Relaxed structures: AlSb

One point defect at a time was put into AlSb: Sb-on-Al antisite; Sb vacancy; Al-on-Sb antisite. The perfect cell has 32 atoms. Its lattice was held, and the atoms relaxed.

A neutral Al-on-Sb antisite in AlSb (F-43m), 32-atom cell, spin-polarized, relaxed in PBEsol (VASP):
{"group": "I-43m", "cell": {"a": 12.337}, "sites": [["Al", "2a", 0, 0, 0], ["Al", "8c", 0.1204, 0.1204, 0.1204], ["Al", "24g", 0.1249, 0.1249, 0.6259], ["Sb", "6b", 0, 0, 0.5], ["Sb", "24g", 0.0009, 0.2492, 0.2492]]}
